Relaxed structures: Cu6Al

Films of Cu6Al were cut with (0001) or (10-11) faces. Each has the bulk's composition, and bare surfaces. Indices refer to the conventional cell of the ordered crystal (R-3m). On the cubic axes of the simpler crystal in which Al and Cu aren't told apart, (0001) is of the type {111} and (10-11) is of the type {955}. The in-plane lattice was held at the bulk's, and all atoms relaxed.

The (0001) surface of Cu6Al (R-3m), 14.3 Å film, relaxed in r2SCAN:
7
Lattice="2.5942 0 0 -1.2971 2.2466 0 0 0 25.3063" pbc="T T F"
Cu 0 1.498 6.515
Cu 0 0 8.519
Cu 1.297 0.749 10.557
Al 0 1.498 12.653
Cu 0 0 14.749
Cu 1.297 0.749 16.788
Cu 0 1.498 18.791

The (0001) surface of Cu6Al (R-3m), 14.3 Å film, relaxed in PBEsol:
7
Lattice="2.5857 0 0 -1.2929 2.2393 0 0 0 25.3063" pbc="T T F"
Cu 0 1.493 6.531
Cu 0 0 8.528
Cu 1.293 0.746 10.558
Al 0 1.493 12.653
Cu 0 0 14.748
Cu 1.293 0.746 16.779
Cu 0 1.493 18.775

The (10-11) surface of Cu6Al (R-3m), 11.2 Å film, relaxed in r2SCAN:
35
Lattice="2.5942 0 0 -1.2971 14.3866 0 0 0 23.8662" pbc="T T F"
Cu 0 2.813 6.754
Al 1.297 6.859 6.923
Cu 0 8.947 7.121
Cu 1.297 0.813 7.331
Cu 1.297 13.187 7.946
Cu 0 4.952 7.974
Cu 0 11.132 8.462
Cu 1.297 2.912 8.827
Cu 1.297 9.121 9.18
Cu 0 0.817 9.475
Al 0 7.008 9.467
Cu 0 13.123 10.073
Cu 1.297 4.939 10.274
Cu 1.297 11.071 10.699
Cu 0 2.836 10.988
Cu 0 8.978 11.348
Cu 1.297 0.746 11.631
Al 1.297 6.901 11.933
Cu 1.297 13.056 12.236
Cu 0 4.824 12.518
Cu 0 10.967 12.878
Cu 1.297 2.731 13.168
Cu 1.297 8.863 13.592
Cu 0 0.679 13.793
Al 0 6.794 14.399
Cu 0 12.985 14.391
Cu 1.297 4.681 14.686
Cu 1.297 10.89 15.039
Cu 0 2.67 15.404
Cu 1.297 0.615 15.92
Cu 0 8.85 15.893
Cu 1.297 12.989 16.535
Cu 0 4.856 16.745
Al 1.297 6.943 16.943
Cu 0 10.989 17.112

The (10-11) surface of Cu6Al (R-3m), 11.2 Å film, relaxed in PBEsol:
35
Lattice="2.5857 0 0 -1.2929 14.3421 0 0 0 23.8662" pbc="T T F"
Cu 0 2.793 6.76
Al 1.293 6.793 6.878
Cu 0 8.876 7.162
Cu 1.293 0.8 7.344
Cu 0 4.919 7.979
Cu 1.293 13.137 7.959
Cu 0 11.089 8.476
Cu 1.293 2.89 8.831
Cu 1.293 9.094 9.211
Al 0 6.983 9.45
Cu 0 0.807 9.481
Cu 0 13.079 10.081
Cu 1.293 4.92 10.268
Cu 1.293 11.039 10.711
Cu 0 2.823 10.983
Cu 0 8.953 11.365
Cu 1.293 0.742 11.629
Al 1.293 6.88 11.933
Cu 1.293 13.018 12.238
Cu 0 4.807 12.501
Cu 0 10.936 12.883
Cu 1.293 2.72 13.155
Cu 1.293 8.839 13.599
Cu 0 0.681 13.786
Al 0 6.777 14.416
Cu 0 12.952 14.385
Cu 1.293 4.665 14.655
Cu 1.293 10.87 15.035
Cu 0 2.671 15.39
Cu 1.293 0.623 15.907
Cu 0 8.841 15.887
Cu 1.293 12.959 16.522
Cu 0 4.883 16.704
Al 1.293 6.966 16.988
Cu 0 10.967 17.107
